Relaxed structures from a DFT study of Al on Ga's site in Ga2O3 (C2/m); tetrahedral Ga site, neutral

They can include metastable forms, forms that only their symmetry keeps from distorting, and reference structures, such as a clean host or a free molecule. Many lattices were held, and may come from another functional.

A supercell with the defect (1 Al, 35 Ga and 54 O atoms), relaxed in r2SCAN:
90
Lattice="0 9.1397 0 7.5287 4.5699 -5.651 -10.8849 0 -5.6579" pbc="T T T"
O -3.614 6.033 -9.922
O -3.647 9.139 -9.937
O -3.615 12.245 -9.922
Al -2.661 4.569 -9.646
Ga -2.667 7.6 -9.646
Ga -2.667 10.678 -9.646
O -5.922 4.57 -9.101
O 0.219 6.097 -9.094
O -5.898 7.611 -9.102
O 0.217 9.14 -9.097
O -5.898 10.669 -9.102
O 0.22 12.182 -9.094
O -2.232 4.569 -7.929
O -2.197 7.616 -7.868
O -2.198 10.662 -7.868
Ga -5.454 4.57 -7.323
Ga 0.699 6.094 -7.32
Ga -5.458 7.617 -7.315
Ga 0.693 9.14 -7.321
Ga -5.458 10.663 -7.315
Ga 0.699 12.185 -7.32
O -4.462 3.046 -7.025
O 1.692 4.57 -7.028
O -4.463 6.094 -7.026
O 1.691 7.619 -7.027
O -4.462 9.14 -7.027
O 1.692 10.661 -7.027
Ga -8.691 1.521 -6.688
Ga -2.543 3.057 -6.727
Ga -8.681 4.569 -6.705
Ga 3.603 4.569 -6.697
Ga -2.543 6.082 -6.727
Ga -8.691 7.616 -6.688
Ga 3.603 7.614 -6.695
Ga -2.548 9.139 -6.704
Ga 3.604 10.664 -6.695
O -6.8 1.515 -6.006
O -0.653 3.052 -6.026
O -6.791 4.569 -6.01
O 5.494 4.57 -6.008
O -0.653 6.087 -6.026
O -6.8 7.623 -6.005
O 5.499 7.611 -6.005
O -0.65 9.139 -6.017
O 5.499 10.667 -6.005
O -8.852 3.046 -5.3
O -2.71 4.569 -5.317
O -8.852 6.093 -5.3
O 3.438 6.094 -5.293
O -2.709 7.616 -5.303
O 3.436 9.139 -5.286
O -2.709 10.663 -5.303
O 3.438 12.184 -5.294
O -8.89 9.139 -5.246
Ga -6.956 3.048 -4.605
Ga -0.814 4.57 -4.62
Ga -6.955 6.091 -4.605
Ga 5.343 6.088 -4.603
Ga -0.82 7.616 -4.616
Ga -6.97 9.139 -4.601
Ga 5.326 9.14 -4.602
Ga -0.82 10.663 -4.616
Ga 5.343 12.192 -4.603
O -5.041 3.047 -4.273
O 1.099 4.569 -4.278
O -5.041 6.091 -4.273
O 1.095 7.614 -4.277
O -5.049 9.139 -4.273
O 1.095 10.663 -4.277
Ga -4.044 1.521 -3.99
Ga 2.099 3.045 -3.984
Ga -4.038 4.569 -3.99
Ga 2.099 6.092 -3.984
Ga -4.044 7.617 -3.99
Ga 2.089 9.139 -3.978
O -1.176 3.049 -3.458
O -1.176 6.091 -3.458
O -1.172 9.14 -3.452
O -3.57 1.522 -2.21
O 2.562 3.041 -2.203
O -3.567 4.569 -2.207
O 2.562 6.096 -2.203
O -3.57 7.615 -2.21
O 2.552 9.139 -2.192
Ga -0.706 3.049 -1.68
Ga -0.706 6.091 -1.68
Ga -0.704 9.14 -1.675
O 0.288 1.526 -1.382
O 0.292 4.57 -1.387
O 0.288 7.615 -1.381

A supercell with the defect (1 Al, 63 Ga and 96 O atoms), relaxed in r2SCAN:
160
Lattice="0 -12.1863 0 10.8849 0 5.6579 -2.7817 -6.0931 11.3065" pbc="T T T"
O -0.257 -10.725 1.387
O -0.289 -7.624 1.376
O -0.289 -4.563 1.376
O -0.257 -1.461 1.388
Al 0.699 -12.186 1.664
Ga 0.692 -9.161 1.664
Ga 0.703 -6.093 1.668
Ga 0.692 -3.026 1.664
O 3.577 -10.659 2.215
O 3.576 -7.615 2.21
O 3.576 -4.572 2.21
O 3.577 -1.528 2.215
O 1.132 -12.186 3.379
O 1.164 -9.141 3.442
O 1.166 -6.093 3.448
O 1.164 -3.045 3.442
Ga 4.054 -10.661 3.989
Ga 4.046 -7.615 3.988
Ga 4.046 -4.57 3.988
Ga 4.054 -1.524 3.989
O 5.047 -12.186 4.28
O 5.046 -9.137 4.281
O 5.045 -6.093 4.28
O 5.046 -3.049 4.281
Ga 0.817 -13.697 4.582
Ga 6.959 -12.186 4.613
Ga 0.817 -10.676 4.582
Ga 6.959 -9.142 4.615
Ga 0.813 -7.619 4.607
Ga 6.957 -6.092 4.612
Ga 0.813 -4.567 4.607
Ga 6.959 -3.043 4.615
O 2.703 -13.703 5.285
O 8.85 -12.186 5.3
O 2.703 -10.67 5.285
O 8.855 -9.145 5.305
O 2.706 -7.617 5.296
O 8.848 -6.093 5.302
O 2.706 -4.569 5.296
O 8.855 -3.04 5.305
O 0.648 -12.186 5.992
O 6.794 -10.661 6.015
O 0.648 -9.141 6.007
O 6.791 -7.618 6.018
O 0.646 -6.093 6.016
O 6.791 -4.567 6.018
O 0.649 -3.046 6.007
O 6.794 -1.524 6.015
Ga 2.541 -12.187 6.691
Ga 8.701 -10.669 6.705
Ga 2.534 -9.141 6.698
Ga 8.683 -7.618 6.706
Ga 2.536 -6.094 6.702
Ga 8.684 -4.569 6.706
Ga 2.534 -3.046 6.698
Ga 8.701 -1.517 6.705
O -1.684 -13.71 7.032
O 4.454 -12.187 7.03
O -1.684 -10.663 7.032
O 4.449 -9.142 7.03
O -1.686 -7.616 7.035
O 4.45 -6.093 7.032
O -1.686 -4.57 7.035
O 4.449 -3.044 7.03
Ga -0.685 -15.233 7.322
Ga 5.452 -13.71 7.321
Ga -0.684 -12.186 7.313
Ga 5.452 -10.663 7.321
Ga -0.685 -9.139 7.322
Ga 5.445 -7.618 7.322
Ga -0.688 -6.093 7.332
Ga 5.445 -4.569 7.322
O 2.181 -13.707 7.856
O 8.319 -12.186 7.864
O 2.181 -10.666 7.856
O 8.345 -9.148 7.863
O 2.179 -7.617 7.863
O 8.329 -6.093 7.865
O 2.179 -4.57 7.863
O 8.345 -3.039 7.863
O -0.22 -15.236 9.103
O 5.914 -13.711 9.102
O -0.216 -12.186 9.094
O 5.914 -10.661 9.102
O -0.22 -9.136 9.103
O 5.916 -7.617 9.1
O -0.233 -6.093 9.118
O 5.916 -4.569 9.1
Ga 2.649 -13.71 9.635
Ga 8.79 -12.186 9.641
Ga 2.649 -10.663 9.635
Ga 8.792 -9.14 9.647
Ga 2.642 -7.615 9.643
Ga 8.791 -6.093 9.645
Ga 2.642 -4.571 9.643
Ga 8.792 -3.046 9.647
O 3.642 -15.235 9.93
O 9.786 -13.708 9.937
O 3.646 -12.186 9.928
O 9.785 -10.664 9.937
O 3.642 -9.138 9.93
O 9.786 -7.616 9.937
O 3.643 -6.093 9.931
O 9.786 -4.57 9.937
Ga -0.586 -16.756 10.277
Ga 5.556 -15.233 10.263
Ga -0.576 -13.709 10.257
Ga 5.558 -12.186 10.262
Ga -0.576 -10.663 10.257
Ga 5.556 -9.139 10.263
Ga -0.586 -7.616 10.277
Ga 5.557 -6.093 10.262
O 1.305 -16.764 10.958
O 7.451 -15.234 10.953
O 1.315 -13.711 10.951
O 7.452 -12.186 10.952
O 1.315 -10.662 10.951
O 7.451 -9.139 10.953
O 1.305 -7.609 10.958
O 7.451 -6.093 10.953
O -0.747 -15.234 11.665
O 5.393 -13.71 11.665
O -0.743 -12.186 11.661
O 5.393 -10.662 11.665
O -0.747 -9.139 11.665
O 5.391 -7.616 11.665
O -0.785 -6.093 11.72
O 5.391 -4.57 11.665
Ga 1.147 -15.232 12.358
Ga 7.288 -13.71 12.354
Ga 1.15 -12.187 12.354
Ga 7.288 -10.664 12.354
Ga 1.147 -9.141 12.358
Ga 7.287 -7.617 12.355
Ga 1.133 -6.093 12.363
Ga 7.286 -4.57 12.355
O 3.06 -15.232 12.688
O 3.063 -12.186 12.69
O 3.061 -9.14 12.688
O 3.054 -6.093 12.69
Ga 4.055 -16.758 12.978
Ga 4.059 -13.71 12.98
Ga 4.06 -10.662 12.98
Ga 4.055 -7.614 12.978
O 6.928 -15.232 13.514
O 6.928 -12.187 13.515
O 6.928 -9.141 13.514
O 6.93 -6.094 13.516
O 4.531 -16.756 14.756
O 4.533 -13.711 14.759
O 4.533 -10.661 14.759
O 4.531 -7.616 14.756
Ga 7.4 -15.23 15.29
Ga 7.4 -12.186 15.292
Ga 7.4 -9.142 15.29
Ga 7.401 -6.093 15.292
O 8.393 -16.754 15.587
O 8.397 -13.708 15.583
O 8.397 -10.664 15.583
O 8.393 -7.619 15.587

A supercell with the defect (1 Al, 35 Ga and 54 O atoms), relaxed in HSE06:
90
Lattice="0 9.1259 0 7.529 4.563 -5.6313 -10.8985 0 -5.6559" pbc="T T T"
O -3.627 6.028 -9.908
O -3.657 9.125 -9.923
O -3.627 12.222 -9.909
Al -2.679 4.562 -9.631
Ga -2.684 7.59 -9.631
Ga -2.684 10.661 -9.631
O -5.916 4.563 -9.083
O 0.229 6.088 -9.07
O -5.893 7.599 -9.083
O 0.228 9.126 -9.073
O -5.893 10.653 -9.083
O 0.229 12.164 -9.07
O -2.255 4.563 -7.913
O -2.226 7.605 -7.856
O -2.226 10.646 -7.856
Ga -5.456 4.563 -7.308
Ga 0.698 6.085 -7.299
Ga -5.461 7.606 -7.301
Ga 0.693 9.126 -7.3
Ga -5.461 10.647 -7.3
Ga 0.698 12.167 -7.299
O -4.474 3.041 -7.011
O 1.682 4.563 -7.008
O -4.474 6.086 -7.011
O 1.682 7.607 -7.006
O -4.474 9.126 -7.012
O 1.682 10.646 -7.006
Ga -8.704 1.521 -6.686
Ga -2.553 3.052 -6.716
Ga -8.695 4.563 -6.703
Ga 3.597 4.563 -6.682
Ga -2.553 6.074 -6.716
Ga -8.704 7.605 -6.686
Ga 3.598 7.603 -6.68
Ga -2.557 9.126 -6.694
Ga 3.598 10.649 -6.68
O -6.812 1.514 -6.009
O -0.663 3.048 -6.021
O -6.804 4.563 -6.013
O 5.489 4.563 -5.999
O -0.662 6.078 -6.021
O -6.812 7.612 -6.009
O 5.494 7.601 -5.996
O -0.659 9.126 -6.012
O 5.494 10.652 -5.996
O -8.861 3.041 -5.289
O -2.716 4.563 -5.298
O -8.861 6.084 -5.289
O 3.436 6.085 -5.27
O -2.715 7.605 -5.284
O 3.434 9.126 -5.262
O -2.715 10.646 -5.284
O 3.436 12.166 -5.27
O -8.898 9.126 -5.238
Ga -6.965 3.043 -4.599
Ga -0.819 4.563 -4.608
Ga -6.965 6.083 -4.6
Ga 5.342 6.079 -4.585
Ga -0.826 7.605 -4.602
Ga -6.979 9.126 -4.594
Ga 5.327 9.126 -4.584
Ga -0.826 10.647 -4.602
Ga 5.342 12.174 -4.585
O -5.048 3.042 -4.274
O 1.097 4.563 -4.273
O -5.048 6.082 -4.274
O 1.093 7.603 -4.271
O -5.055 9.125 -4.273
O 1.093 10.648 -4.271
Ga -4.06 1.519 -3.988
Ga 2.087 3.041 -3.978
Ga -4.055 4.562 -3.99
Ga 2.087 6.084 -3.978
Ga -4.06 7.606 -3.989
Ga 2.078 9.126 -3.972
O -1.16 3.045 -3.446
O -1.161 6.082 -3.446
O -1.157 9.126 -3.439
O -3.596 1.521 -2.212
O 2.541 3.038 -2.202
O -3.593 4.563 -2.211
O 2.541 6.087 -2.202
O -3.597 7.605 -2.212
O 2.531 9.126 -2.19
Ga -0.7 3.045 -1.671
Ga -0.7 6.083 -1.672
Ga -0.698 9.126 -1.666
O 0.285 1.524 -1.373
O 0.289 4.564 -1.379
O 0.285 7.603 -1.373

A supercell with the defect (1 Al, 35 Ga and 54 O atoms), relaxed in PBEsol:
90
Lattice="0 9.148 0 7.5225 4.574 -5.6366 -10.8866 0 -5.6577" pbc="T T T"
O -3.624 6.044 -9.909
O -3.655 9.147 -9.923
O -3.624 12.25 -9.91
Al -2.668 4.573 -9.634
Ga -2.677 7.609 -9.633
Ga -2.677 10.686 -9.633
O -5.934 4.575 -9.091
O 0.201 6.103 -9.08
O -5.913 7.619 -9.092
O 0.202 9.149 -9.082
O -5.913 10.679 -9.092
O 0.202 12.195 -9.08
O -2.232 4.573 -7.912
O -2.196 7.622 -7.858
O -2.196 10.672 -7.858
Ga -5.454 4.575 -7.317
Ga 0.694 6.1 -7.31
Ga -5.459 7.624 -7.309
Ga 0.689 9.149 -7.31
Ga -5.459 10.673 -7.309
Ga 0.695 12.197 -7.31
O -4.468 3.049 -7.018
O 1.684 4.575 -7.019
O -4.468 6.101 -7.019
O 1.684 7.626 -7.017
O -4.467 9.149 -7.021
O 1.684 10.672 -7.017
Ga -8.692 1.523 -6.691
Ga -2.548 3.059 -6.719
Ga -8.683 4.574 -6.706
Ga 3.597 4.573 -6.687
Ga -2.548 6.088 -6.719
Ga -8.692 7.624 -6.691
Ga 3.597 7.621 -6.686
Ga -2.552 9.147 -6.7
Ga 3.597 10.674 -6.686
O -6.801 1.518 -6.002
O -0.657 3.054 -6.015
O -6.793 4.574 -6.006
O 5.489 4.574 -5.994
O -0.657 6.093 -6.015
O -6.801 7.63 -6.002
O 5.493 7.619 -5.991
O -0.654 9.148 -6.007
O 5.493 10.677 -5.991
O -8.855 3.049 -5.3
O -2.715 4.574 -5.309
O -8.855 6.099 -5.3
O 3.431 6.1 -5.284
O -2.714 7.623 -5.298
O -8.889 9.148 -5.254
O 3.429 9.148 -5.277
O -2.714 10.673 -5.298
O 3.431 12.196 -5.284
Ga -6.959 3.051 -4.601
Ga -0.819 4.575 -4.609
Ga -6.959 6.098 -4.601
Ga 5.336 6.095 -4.588
Ga -0.825 7.624 -4.605
Ga -6.971 9.148 -4.597
Ga 5.32 9.149 -4.588
Ga -0.825 10.674 -4.605
Ga 5.336 12.203 -4.588
O -5.044 3.049 -4.268
O 1.095 4.573 -4.27
O -5.044 6.097 -4.269
O 1.091 7.621 -4.269
O -5.05 9.147 -4.269
O 1.091 10.673 -4.269
Ga -4.05 1.523 -3.986
Ga 2.09 3.049 -3.976
Ga -4.046 4.573 -3.986
Ga 2.09 6.098 -3.976
Ga -4.05 7.624 -3.986
Ga 2.081 9.148 -3.971
O -1.186 3.053 -3.451
O -1.186 6.097 -3.451
O -1.183 9.149 -3.447
O -3.564 1.524 -2.21
O 2.567 3.045 -2.2
O -3.562 4.573 -2.207
O 2.567 6.102 -2.2
O -3.564 7.622 -2.21
O 2.558 9.147 -2.19
Ga -0.703 3.052 -1.677
Ga -0.703 6.098 -1.677
Ga -0.702 9.149 -1.673
O 0.287 1.527 -1.38
O 0.291 4.575 -1.385
O 0.287 7.623 -1.38
